Relaxed structures from a DFT study of interstitial P in Al2O3 (R-3c)

They can include metastable forms and reference structures, such as a clean host or a free molecule. Learned potentials proposed many of the starting structures, and made any amorphous part.

A periodic cell (Al32O48P, charge +1), relaxed in r2SCAN:
81
Lattice="-4.7595 -8.2436 0 -9.5189 0 0 -4.7595 -2.7479 -8.6638" pbc="T T T"
Al -14.278 -8.252 -8.434
Al -11.906 -4.137 -8.435
Al -7.136 -4.141 -8.433
O -13.374 -9.64 -7.587
Al -9.521 -8.257 -7.593
O -13.559 -6.765 -7.591
O -6.209 -5.507 -7.59
O -13.553 -4.258 -7.591
O -8.791 -4.23 -7.586
O -11.157 -2.66 -7.587
O -8.535 -9.707 -7.497
O -15.895 -8.364 -7.524
O -11.267 -8.386 -7.498
O -8.758 -6.679 -7.496
O -10.999 -5.483 -7.524
O -6.427 -2.682 -7.522
Al -9.521 -2.762 -6.753
Al -11.951 -6.862 -6.729
Al -7.096 -6.852 -6.729
Al -4.755 -2.818 -6.729
Al -14.28 -5.51 -6.332
Al -16.625 -9.654 -6.239
Al -11.936 -9.649 -6.239
Al -9.518 -5.47 -6.237
O -10.228 -9.712 -5.452
O -7.909 -8.147 -5.452
O -10.424 -6.918 -5.45
O -14.999 -9.761 -5.42
O -12.636 -8.157 -5.421
O -15.183 -6.85 -5.389
O -12.667 -5.624 -5.39
O -7.875 -5.613 -5.421
O -5.47 -4.059 -5.39
O -10.241 -4.009 -5.421
O -12.811 -2.762 -5.421
O -8.082 -2.761 -5.422
Al -14.278 -8.299 -4.603
Al -11.867 -4.114 -4.605
Al -7.177 -4.117 -4.605
Al -9.52 -8.259 -4.51
Al -11.855 -6.918 -4.112
Al -7.192 -6.907 -4.113
Al -9.52 -2.762 -4.089
Al -4.754 -2.708 -4.112
O -10.967 -8.261 -3.251
O -6.24 -8.285 -3.318
O -13.517 -7.088 -3.344
O -8.799 -7.002 -3.251
O -11.138 -5.403 -3.318
O -6.509 -5.38 -3.347
O -8.613 -4.128 -3.254
O -3.776 -4.063 -3.345
O -11.156 -2.864 -3.256
O -6.426 -2.84 -3.321
O -8.792 -1.294 -3.255
O -4.034 -1.266 -3.252
Al -4.762 -5.512 -3.247
Al -9.518 -5.517 -2.409
Al -7.137 -1.384 -2.407
Al -2.388 -1.387 -2.408
Al -14.286 -8.328 -1.962
Al -11.836 -4.105 -1.964
Al -7.196 -4.096 -1.965
Al -9.52 -8.258 -1.899
O -7.895 -8.409 -1.074
O -12.641 -8.349 -1.089
O -5.652 -7.06 -1.085
O -10.206 -6.776 -1.075
O -12.497 -5.508 -1.089
O -8.036 -5.51 -1.09
P -4.759 -5.508 -1.084
O -10.203 -4.245 -1.104
O -5.646 -3.964 -1.093
O -3.122 -2.673 -1.088
O -7.895 -2.615 -1.103
O -10.462 -1.431 -1.103
O -5.701 -1.348 -1.074
Al -9.52 -2.763 -0.278
Al -11.838 -6.914 -0.214
Al -7.198 -6.924 -0.215
Al -4.766 -2.691 -0.213

A periodic cell (Al32O48P, charge +3), relaxed in r2SCAN:
81
Lattice="-4.7595 -8.2436 0 -9.5189 0 0 -4.7595 -2.7479 -8.6638" pbc="T T T"
Al -14.296 -8.27 -8.434
Al -11.881 -4.145 -8.434
Al -7.142 -4.116 -8.435
O -13.358 -9.633 -7.582
O -13.571 -6.772 -7.614
O -6.21 -5.493 -7.613
O -13.54 -4.264 -7.614
O -8.791 -4.247 -7.582
O -11.171 -2.65 -7.583
O -8.581 -9.644 -7.52
O -11.19 -8.378 -7.52
O -15.922 -8.345 -7.529
O -8.79 -6.75 -7.52
O -11.002 -5.515 -7.529
O -6.396 -2.668 -7.529
Al -9.52 -8.257 -6.909
Al -11.971 -6.891 -6.772
Al -7.111 -6.82 -6.772
Al -9.52 -2.763 -6.759
Al -4.72 -2.821 -6.772
Al -14.279 -5.51 -6.437
Al -16.609 -9.663 -6.253
Al -11.951 -9.659 -6.252
Al -9.518 -5.451 -6.253
O -10.202 -9.647 -5.483
O -7.981 -8.158 -5.484
O -10.379 -6.974 -5.484
O -15.001 -9.752 -5.42
O -12.615 -8.15 -5.444
O -7.878 -5.633 -5.444
O -10.247 -4.015 -5.42
O -8.073 -2.765 -5.42
O -12.826 -2.748 -5.445
O -15.148 -6.801 -5.344
O -12.728 -5.618 -5.342
O -5.445 -4.116 -5.342
Al -14.256 -8.319 -4.602
Al -11.859 -4.084 -4.601
Al -7.206 -4.126 -4.601
Al -9.521 -8.258 -4.36
Al -11.854 -6.946 -4.098
Al -7.217 -6.893 -4.098
Al -9.519 -2.762 -4.083
Al -4.73 -2.691 -4.098
Al -4.761 -5.509 -3.797
O -13.503 -7.113 -3.364
O -6.538 -5.381 -3.363
O -3.761 -4.036 -3.364
O -6.235 -8.242 -3.286
O -11.178 -5.42 -3.286
O -8.626 -4.132 -3.255
O -11.152 -2.851 -3.256
O -6.389 -2.868 -3.286
O -8.781 -1.302 -3.255
O -10.968 -8.276 -3.22
O -8.811 -6.995 -3.22
O -4.022 -1.258 -3.22
Al -9.541 -5.509 -2.4
Al -7.132 -1.408 -2.399
Al -2.369 -1.371 -2.4
Al -14.254 -8.301 -1.978
Al -11.876 -4.092 -1.978
Al -7.19 -4.137 -1.977
Al -9.52 -8.258 -1.798
P -4.76 -5.511 -1.556
O -12.632 -8.354 -1.087
O -7.844 -8.351 -1.055
O -10.28 -6.761 -1.056
O -8.046 -5.516 -1.087
O -10.259 -4.258 -1.106
O -7.858 -2.656 -1.106
O -3.124 -2.663 -1.087
O -10.445 -1.375 -1.107
O -5.678 -1.42 -1.055
O -5.448 -6.836 -0.995
O -12.788 -5.442 -0.993
O -5.566 -4.255 -0.993
Al -9.521 -2.762 -0.341
Al -11.927 -6.891 -0.187
Al -7.133 -6.858 -0.187
Al -4.743 -2.782 -0.187

A periodic cell (Al32O48P, charge +5), relaxed in r2SCAN:
81
Lattice="-4.7595 -8.2436 0 -9.5189 0 0 -4.7595 -2.7479 -8.6638" pbc="T T T"
Al -14.276 -8.216 -8.41
Al -9.505 -8.236 -8.411
Al -7.148 -4.116 -8.41
Al -11.897 -4.108 -8.086
O -13.374 -9.633 -7.614
O -8.605 -9.619 -7.554
O -11.183 -8.31 -7.613
O -13.529 -6.744 -7.554
O -8.796 -4.202 -7.554
O -6.374 -2.624 -7.614
O -15.905 -8.347 -7.545
O -8.805 -6.759 -7.545
O -10.952 -5.492 -7.508
O -6.221 -5.46 -7.544
O -13.567 -4.234 -7.507
O -11.171 -2.598 -7.508
Al -7.137 -6.857 -6.749
Al -11.892 -6.85 -6.721
Al -9.525 -2.734 -6.721
Al -4.754 -2.742 -6.721
Al -11.897 -9.603 -6.594
Al -16.628 -9.601 -6.213
Al -14.292 -5.459 -6.212
Al -9.528 -5.508 -6.213
O -7.807 -8.127 -5.398
O -15.221 -6.802 -5.398
O -12.63 -5.623 -5.38
O -7.901 -5.643 -5.398
O -10.22 -3.989 -5.38
O -12.839 -2.716 -5.381
O -14.94 -9.731 -5.328
O -10.38 -9.642 -5.323
O -12.624 -8.275 -5.324
O -10.483 -6.906 -5.328
O -5.508 -3.934 -5.327
O -7.927 -2.656 -5.324
Al -9.39 -8.193 -4.616
Al -14.372 -8.14 -4.616
Al -7.17 -4.238 -4.617
Al -11.897 -4.108 -4.533
Al -7.138 -1.361 -4.283
Al -7.136 -6.857 -4.06
Al -11.923 -6.761 -4.029
Al -9.586 -2.807 -4.031
Al -4.659 -2.758 -4.031
O -6.176 -8.257 -3.241
O -13.556 -7.015 -3.238
O -8.829 -6.988 -3.242
O -11.16 -5.355 -3.215
O -6.405 -5.323 -3.242
O -8.549 -4.092 -3.238
O -3.826 -4.123 -3.215
O -11.184 -2.846 -3.215
O -4.066 -1.216 -3.238
O -11.188 -8.386 -3.069
O -6.434 -2.578 -3.067
O -8.547 -1.355 -3.07
Al -9.528 -5.471 -2.384
Al -4.741 -5.479 -2.384
Al -2.382 -1.376 -2.384
Al -14.331 -8.203 -1.898
Al -9.464 -8.196 -1.897
Al -7.134 -4.171 -1.897
Al -11.896 -4.108 -1.868
P -7.138 -1.363 -1.948
O -7.849 -8.357 -1.096
O -10.265 -6.767 -1.081
O -5.482 -6.726 -1.096
O -12.819 -5.501 -1.059
O -8.079 -5.489 -1.096
O -10.228 -4.213 -1.058
O -5.495 -4.194 -1.08
O -3.123 -2.613 -1.058
O -10.411 -1.366 -1.08
O -12.617 -8.433 -1.034
O -7.793 -2.575 -1.034
O -5.76 -1.323 -1.036
Al -7.137 -6.857 -0.375
Al -11.87 -6.808 -0.178
Al -4.729 -2.781 -0.179
Al -9.572 -2.736 -0.178

A periodic cell (Al32O48P, charge +2, atomic moments summing to 0.7 μB), relaxed in r2SCAN:
81
Lattice="-4.7595 -8.2436 0 -9.5189 0 0 -4.7595 -2.7479 -8.6638" pbc="T T T"
Al -14.268 -8.23 -8.421
Al -9.52 -8.238 -8.421
Al -7.14 -4.102 -8.421
Al -11.896 -4.108 -7.717
O -13.348 -9.604 -7.581
O -15.927 -8.332 -7.577
O -11.172 -8.347 -7.581
O -8.781 -6.749 -7.577
O -6.223 -5.487 -7.577
O -6.412 -2.615 -7.581
O -8.622 -9.591 -7.515
O -13.545 -6.773 -7.517
O -10.927 -5.53 -7.521
O -13.612 -4.236 -7.52
O -8.762 -4.203 -7.516
O -11.15 -2.557 -7.52
Al -11.876 -6.898 -6.712
Al -7.137 -6.857 -6.746
Al -9.491 -2.697 -6.712
Al -4.804 -2.731 -6.712
Al -11.897 -9.603 -6.38
Al -16.668 -9.568 -6.227
Al -14.302 -5.51 -6.227
Al -9.479 -5.489 -6.227
O -15.02 -9.72 -5.427
O -7.864 -8.103 -5.412
O -15.213 -6.863 -5.413
O -10.433 -6.842 -5.429
O -12.608 -5.586 -5.429
O -7.852 -5.605 -5.412
O -10.264 -3.988 -5.429
O -5.477 -4.009 -5.428
O -12.818 -2.754 -5.429
O -10.34 -9.704 -5.323
O -12.591 -8.209 -5.323
O -8.001 -2.659 -5.325
Al -14.339 -8.225 -4.59
Al -9.482 -8.179 -4.59
Al -7.111 -4.165 -4.59
Al -11.897 -4.109 -4.513
Al -7.137 -6.856 -4.08
Al -11.889 -6.779 -4.08
Al -9.586 -2.767 -4.08
Al -4.694 -2.78 -4.08
Al -7.136 -1.361 -3.639
O -10.905 -8.128 -3.337
O -13.551 -6.961 -3.277
O -8.598 -4.116 -3.277
O -6.354 -2.958 -3.337
O -8.911 -1.239 -3.338
O -4.021 -1.248 -3.278
O -6.244 -8.225 -3.245
O -8.767 -6.945 -3.245
O -6.399 -5.398 -3.246
O -11.157 -5.345 -3.238
O -3.82 -4.13 -3.237
O -11.193 -2.849 -3.238
Al -9.516 -5.471 -2.397
Al -4.747 -5.49 -2.397
Al -2.389 -1.366 -2.397
Al -14.337 -8.209 -1.969
Al -9.467 -8.188 -1.97
Al -7.125 -4.171 -1.969
Al -11.897 -4.108 -1.891
P -7.136 -1.361 -1.377
O -7.848 -8.343 -1.089
O -10.257 -6.761 -1.08
O -5.495 -6.73 -1.089
O -12.828 -5.469 -1.064
O -8.068 -5.497 -1.089
O -10.253 -4.236 -1.064
O -5.493 -4.205 -1.079
O -3.09 -2.623 -1.064
O -10.421 -1.363 -1.08
O -12.749 -8.181 -1.034
O -7.947 -2.812 -1.037
O -5.475 -1.335 -1.036
Al -7.137 -6.856 -0.296
Al -11.889 -6.791 -0.201
Al -9.577 -2.761 -0.2
Al -4.704 -2.774 -0.201

A periodic cell (Al32O48P, charge +4, atomic moments summing to 0.8 μB), relaxed in r2SCAN:
81
Lattice="-4.7595 -8.2436 0 -9.5189 0 0 -4.7595 -2.7479 -8.6638" pbc="T T T"
Al -14.268 -8.214 -8.409
Al -9.507 -8.245 -8.409
Al -7.154 -4.11 -8.409
Al -11.896 -4.107 -7.89
O -13.363 -9.617 -7.604
O -15.913 -8.337 -7.553
O -11.175 -8.327 -7.604
O -8.791 -6.757 -7.553
O -6.225 -5.474 -7.553
O -6.393 -2.622 -7.605
O -8.606 -9.624 -7.546
O -13.525 -6.744 -7.546
O -10.944 -5.509 -7.515
O -13.586 -4.233 -7.515
O -8.798 -4.199 -7.546
O -11.159 -2.581 -7.515
Al -11.876 -6.876 -6.706
Al -7.137 -6.857 -6.735
Al -9.509 -2.707 -6.706
Al -4.785 -2.742 -6.706
Al -11.896 -9.603 -6.52
Al -16.657 -9.58 -6.206
Al -14.296 -5.494 -6.205
Al -9.496 -5.493 -6.206
O -14.993 -9.73 -5.386
O -7.857 -8.114 -5.397
O -15.207 -6.851 -5.397
O -10.455 -6.86 -5.387
O -12.62 -5.611 -5.394
O -7.866 -5.605 -5.397
O -10.235 -3.986 -5.394
O -5.482 -3.981 -5.386
O -12.834 -2.731 -5.394
O -10.38 -9.672 -5.328
O -12.597 -8.261 -5.327
O -7.952 -2.64 -5.328
Al -14.349 -8.21 -4.578
Al -9.463 -8.177 -4.579
Al -7.119 -4.181 -4.579
Al -11.897 -4.108 -4.519
Al -7.136 -6.856 -4.074
Al -7.137 -1.36 -4.114
Al -11.895 -6.761 -4.047
Al -9.599 -2.782 -4.047
Al -4.675 -2.782 -4.047
O -10.998 -8.204 -3.265
O -6.374 -2.836 -3.264
O -8.798 -1.282 -3.265
O -6.226 -8.242 -3.239
O -13.537 -7.004 -3.233
O -8.792 -6.952 -3.24
O -6.393 -5.374 -3.24
O -11.15 -5.34 -3.22
O -8.568 -4.083 -3.233
O -3.819 -4.139 -3.22
O -11.201 -2.845 -3.22
O -4.064 -1.238 -3.233
Al -9.515 -5.457 -2.389
Al -4.736 -5.498 -2.389
Al -2.401 -1.372 -2.388
Al -14.354 -8.217 -1.946
Al -9.467 -8.169 -1.946
Al -7.11 -4.183 -1.947
Al -11.897 -4.108 -1.876
P -7.137 -1.363 -1.734
O -7.867 -8.353 -1.087
O -10.262 -6.759 -1.077
O -5.477 -6.742 -1.087
O -12.817 -5.5 -1.057
O -8.067 -5.476 -1.087
O -10.231 -4.212 -1.056
O -5.49 -4.202 -1.077
O -3.123 -2.616 -1.056
O -10.419 -1.367 -1.077
O -12.638 -8.399 -1.007
O -7.814 -2.611 -1.012
O -5.718 -1.323 -1.01
Al -7.138 -6.857 -0.345
Al -11.864 -6.791 -0.171
Al -4.718 -2.795 -0.171
Al -9.59 -2.74 -0.171

A periodic cell (Al76O114P, charge -3), relaxed in r2SCAN:
191
Lattice="7.1392 9.6176 4.3319 11.8987 -1.3739 -4.3319 -4.7595 10.9915 -4.3319" pbc="T T T"
O 7.857 8.139 -7.576
O 5.484 9.739 -7.572
O 8.086 10.959 -7.605
Al 7.142 9.641 -6.752
Al 4.748 11.018 -6.273
Al 9.559 10.968 -6.251
Al 7.119 6.898 -6.243
O 1.656 8.415 -5.469
O 6.426 10.931 -5.454
O 8.779 4.243 -5.431
O 6.212 5.511 -5.407
O 10.887 5.614 -5.448
O 4.027 6.772 -5.399
O 8.749 6.787 -5.405
O 6.397 8.39 -5.415
O 11.162 8.375 -5.413
O 3.841 9.641 -5.416
O 8.594 9.615 -5.425
O 1.651 10.902 -5.423
O 11.214 10.87 -5.4
O 4.008 12.482 -5.421
O 11.034 13.759 -5.367
O 8.825 15.004 -5.368
O 6.037 13.902 -5.288
O 9.001 12.371 -5.237
Al 7.195 12.538 -4.905
Al -0.03 8.281 -4.678
Al 7.139 4.135 -4.566
Al 4.75 8.267 -4.566
Al 9.506 8.258 -4.57
Al 2.387 12.369 -4.573
Al 11.916 12.372 -4.554
Al 9.526 16.497 -4.548
Al 4.735 5.497 -4.077
Al 9.512 5.522 -4.078
Al -2.396 9.629 -4.097
Al 2.358 9.631 -4.094
Al 11.904 9.621 -4.095
Al 7.133 9.677 -4.097
Al 11.9 17.88 -4.077
Al 11.937 1.479 -4.006
Al 4.749 13.747 -4.033
Al 9.552 13.738 -4.041
O 0.748 7.286 -3.447
O 8.04 -0.001 -3.258
O 10.183 1.266 -3.272
O 7.864 2.878 -3.26
O 5.691 4.131 -3.259
O 10.448 4.126 -3.298
O 3.1 5.357 -3.257
O 7.858 5.409 -3.257
O 5.474 6.987 -3.256
O -1.496 8.285 -3.266
O 3.286 8.256 -3.255
O 8.042 8.263 -3.256
O 5.475 9.514 -3.266
O 10.25 9.517 -3.259
O 0.72 9.626 -3.261
O 3.106 11.109 -3.252
O 5.652 12.353 -3.258
O 7.865 13.649 -3.288
O 10.218 7.011 -3.233
O 12.812 8.275 -3.225
O -1.644 11.082 -3.246
O 7.876 11.078 -3.24
O 12.64 11.107 -3.246
O 0.945 12.393 -3.241
O 10.499 12.375 -3.203
O -1.58 13.55 -3.196
O 3.112 13.632 -3.229
O 12.658 13.641 -3.23
O 10.261 15.232 -3.208
O 15.003 15.235 -3.243
O 5.455 15.254 -3.207
O 8.065 16.485 -3.213
O 12.826 16.5 -3.225
O 10.26 17.758 -3.224
O 12.623 5.55 -3.033
O 12.334 2.335 -2.447
Al 4.769 2.757 -2.394
Al 9.505 2.789 -2.383
Al -2.401 6.906 -2.421
Al 2.305 6.868 -2.416
Al 7.121 6.891 -2.408
Al 0.008 11.041 -2.407
Al 4.761 10.999 -2.422
Al 9.514 10.996 -2.429
Al 14.267 10.982 -2.407
Al 2.398 15.116 -2.401
Al 11.909 15.119 -2.387
Al 9.516 19.248 -2.411
Al 14.285 2.706 -2.325
Al 11.856 6.943 -2.337
Al 7.115 15.107 -2.329
O 0.945 5.631 -2.095
Al 2.312 4.054 -1.991
Al 11.908 4.147 -1.986
Al -0.001 8.321 -2.004
Al 16.589 12.339 -1.972
Al 7.127 12.352 -2.042
Al 4.764 0.023 -1.933
Al 7.108 4.146 -1.916
Al 4.722 8.232 -1.926
Al 9.493 8.256 -1.929
Al 14.282 8.254 -1.902
Al 2.385 12.367 -1.921
Al 11.902 12.364 -1.913
Al 0.071 16.516 -1.859
Al 4.761 16.494 -1.92
Al 9.511 16.498 -1.905
O 1.419 2.511 -1.239
O 8.815 12.22 -1.164
O 6.403 13.819 -1.154
O 4.042 1.475 -1.078
O 6.254 2.729 -1.091
O -0.862 3.896 -1.149
O 4.155 3.98 -1.104
O 8.717 4.06 -1.082
O 6.397 5.637 -1.084
O 3.799 6.869 -1.098
O 8.589 6.879 -1.082
O 1.606 8.108 -1.072
O 6.399 8.146 -1.11
O 15.93 8.147 -1.071
O 11.148 8.159 -1.074
O 4.005 9.723 -1.088
O 8.791 9.716 -1.088
O 13.535 9.739 -1.079
O 1.471 10.992 -1.072
O 6.199 10.982 -1.11
O 10.989 10.979 -1.087
O 15.695 10.982 -1.097
O 4.019 12.255 -1.086
O 13.545 12.265 -1.079
O 1.664 13.854 -1.066
O 11.177 13.854 -1.081
O 3.844 15.113 -1.065
O 1.689 16.384 -1.05
O 6.391 16.405 -1.111
O 4.025 17.97 -1.078
O 6.208 19.266 -1.109
O 11.146 5.634 -1.035
O 15.969 5.646 -1.008
O 13.37 6.928 -0.991
O 8.6 15.129 -1.032
Al -0.16 5.49 -0.665
Al 7.123 9.619 -0.262
Al 16.669 9.636 -0.251
Al 4.826 13.739 -0.276
Al 9.503 13.687 -0.282
Al 2.377 1.353 -0.247
Al 4.74 5.53 -0.206
Al 9.512 5.489 -0.228
Al 2.36 9.597 -0.233
Al 11.892 9.625 -0.231
Al 2.39 17.877 -0.224
P 1.747 4.775 0.025
Al 4.78 2.773 0.241
Al 7.163 6.878 0.234
Al 4.74 10.979 0.215
Al 9.502 10.982 0.218
Al 14.28 11.002 0.241
Al 2.399 15.114 0.246
Al 11.897 6.856 0.273
Al 2.335 6.879 0.447
Al 7.301 15.147 0.519
O 8.04 13.451 0.876
O 7.842 10.805 1.028
O 10.287 12.449 1.049
O 5.448 12.454 1.042
O 5.542 4.234 1.099
O 8.065 5.505 1.095
O 5.607 6.831 1.112
O 10.239 6.785 1.089
O 7.882 8.348 1.074
O 3.11 8.398 1.117
O 12.611 8.375 1.089
O 5.664 9.607 1.062
O 10.436 9.632 1.08
O 3.1 10.886 1.083
O 12.633 10.891 1.082
O 3.295 13.742 1.086
O 5.511 15.016 1.087
O 3.58 5.71 1.258
Al 4.776 8.244 1.936
Al 9.515 8.256 1.919
Al 7.096 12.264 1.9
Al 7.144 9.599 2.396
O 8.792 9.465 3.249
O 6.366 11.044 3.214
O 6.231 8.253 3.271

A periodic cell (Al76O114P, charge -1), relaxed in r2SCAN:
191
Lattice="7.1392 9.6176 4.3319 11.8987 -1.3739 -4.3319 -4.7595 10.9915 -4.3319" pbc="T T T"
O 7.647 8.179 -7.716
O 8.04 11.082 -7.747
O 5.403 9.747 -7.617
Al 7.027 9.754 -6.868
Al 9.789 11.303 -6.38
O 9.347 8.43 -6.253
Al 4.69 11.005 -6.262
Al 7.12 6.882 -6.247
P 8.739 9.722 -5.466
O 6.302 10.933 -5.452
O 11.34 10.952 -5.454
O 8.802 12.588 -5.46
O 8.794 4.132 -5.389
O 6.192 5.474 -5.413
O 10.989 5.486 -5.407
O 3.998 6.734 -5.408
O 6.33 8.295 -5.382
O 1.636 8.352 -5.414
O 3.808 9.608 -5.417
O 1.642 10.888 -5.408
O 4.008 12.489 -5.417
O 6.217 13.733 -5.416
O 10.995 13.763 -5.412
O 8.784 15.049 -5.429
O 8.711 6.516 -5.271
O 11.419 8.304 -5.285
Al 7.125 4.104 -4.572
Al 11.918 4.136 -4.579
Al 4.712 8.214 -4.575
Al -0.029 8.26 -4.574
Al 7.132 12.332 -4.606
Al 2.381 12.368 -4.564
Al 11.957 12.402 -4.554
Al 9.513 16.497 -4.565
Al 9.709 7.961 -4.546
Al 11.873 1.424 -4.147
Al 4.76 5.481 -4.096
Al 2.375 9.62 -4.095
Al 11.947 9.616 -4.059
Al 4.771 13.736 -4.087
Al 9.519 13.739 -4.102
Al 11.879 17.841 -4.105
Al 9.481 5.379 -4.047
Al 7.084 9.46 -4.014
Al -2.417 9.695 -3.812
O -1.494 11.305 -3.381
O 10.222 1.274 -3.284
O 12.622 2.898 -3.274
O 5.674 4.106 -3.26
O 3.108 5.383 -3.263
O 12.638 5.396 -3.252
O 3.298 8.24 -3.255
O 3.122 11.105 -3.256
O 7.857 11.07 -3.277
O 10.448 12.344 -3.273
O 0.968 12.4 -3.262
O 7.869 13.617 -3.263
O -1.617 13.808 -3.32
O 10.231 15.217 -3.253
O 12.766 16.454 -3.261
O 8.028 0.004 -3.243
O 7.858 2.834 -3.237
O 10.446 4.091 -3.229
O 7.849 5.318 -3.193
O 10.275 6.878 -3.2
O 0.755 6.977 -3.247
O 5.474 6.953 -3.223
O -1.422 8.192 -3.246
O 12.871 8.242 -3.202
O 0.743 9.511 -3.241
O 5.46 9.483 -3.227
O 12.652 11.11 -3.234
O 5.682 12.361 -3.248
O 3.131 13.639 -3.238
O 12.64 13.626 -3.246
O 5.493 15.217 -3.238
O 15.011 15.243 -3.224
O 8.056 16.482 -3.24
O 10.232 17.744 -3.245
O 8.058 8.145 -3.145
O 10.347 9.445 -3.147
Al 4.752 2.749 -2.433
Al 9.51 2.728 -2.397
Al 14.259 2.875 -2.424
Al -2.382 6.839 -2.366
Al 7.126 6.814 -2.358
Al 2.4 6.864 -2.412
Al 11.929 6.863 -2.369
Al 9.528 10.95 -2.431
Al 0.07 11.015 -2.397
Al 4.763 10.991 -2.405
Al 14.291 10.991 -2.401
Al 2.394 15.121 -2.395
Al 7.138 15.101 -2.406
Al 11.882 15.103 -2.407
Al 9.497 19.229 -2.403
Al 2.395 4.142 -1.955
Al 4.746 0.008 -1.914
Al 7.145 4.101 -1.914
Al 11.879 4.125 -1.92
Al 0.054 8.225 -1.929
Al 4.769 8.238 -1.915
Al 9.51 8.221 -1.894
Al 14.281 8.248 -1.919
Al 11.896 12.35 -1.92
Al 16.664 12.335 -1.935
Al 2.413 12.393 -1.921
Al 7.143 12.357 -1.947
Al 0.017 16.503 -1.923
Al 4.762 16.505 -1.897
Al 9.502 16.482 -1.923
O 1.465 2.787 -1.154
O 4.034 1.542 -1.133
O 6.226 2.75 -1.083
O -0.72 4.025 -1.101
O 4.052 4.045 -1.117
O 8.798 4.001 -1.068
O 1.665 5.614 -1.091
O 6.417 5.59 -1.062
O 11.174 5.592 -1.056
O 15.913 5.608 -1.088
O 3.853 6.871 -1.087
O 13.361 6.873 -1.067
O 1.699 8.123 -1.086
O 6.404 8.118 -1.051
O 15.912 8.133 -1.09
O 4.043 9.73 -1.082
O 8.789 9.72 -1.077
O 13.543 9.727 -1.075
O 1.54 11.019 -1.079
O 6.228 10.983 -1.094
O 10.98 10.987 -1.073
O 15.727 10.975 -1.095
O 8.79 12.242 -1.108
O 13.543 12.244 -1.08
O 4.056 12.26 -1.086
O 6.417 13.845 -1.091
O 11.158 13.835 -1.099
O 1.694 13.881 -1.075
O 3.856 15.123 -1.066
O 8.593 15.105 -1.093
O 1.658 16.385 -1.079
O 6.42 16.369 -1.078
O 4.025 17.968 -1.063
O 6.226 19.252 -1.066
O 8.607 6.842 -1.031
O 11.169 8.102 -1.048
Al 2.36 1.402 -0.322
Al 16.642 9.618 -0.26
Al 9.51 13.727 -0.263
Al 2.367 17.887 -0.264
Al 4.77 5.508 -0.241
Al 9.524 5.482 -0.206
Al 2.4 9.625 -0.237
Al 7.144 9.61 -0.232
Al 11.89 9.605 -0.229
Al 4.774 13.745 -0.243
Al 4.794 2.78 0.198
Al 2.391 6.895 0.226
Al 4.771 10.994 0.234
Al 9.523 10.98 0.228
Al 14.264 10.985 0.241
Al 7.142 15.127 0.235
Al 7.159 6.871 0.27
Al 11.885 6.866 0.267
Al 2.407 15.137 0.252
O 5.503 4.247 1.084
O 3.317 5.547 1.074
O 8.067 5.49 1.104
O 5.496 6.76 1.086
O 10.25 6.753 1.12
O 3.124 8.361 1.075
O 7.874 8.356 1.102
O 12.623 8.352 1.091
O 5.682 9.623 1.069
O 10.434 9.615 1.096
O 3.129 10.889 1.086
O 7.872 10.885 1.067
O 12.623 10.876 1.079
O 5.497 12.48 1.071
O 10.245 12.485 1.053
O 3.31 13.738 1.08
O 8.062 13.751 1.054
O 5.494 14.994 1.087
Al 4.759 8.252 1.915
Al 7.155 12.372 1.894
Al 9.52 8.243 2.023
Al 7.137 9.621 2.402
O 6.172 8.247 3.204
O 8.779 9.519 3.249
O 6.381 11.118 3.201
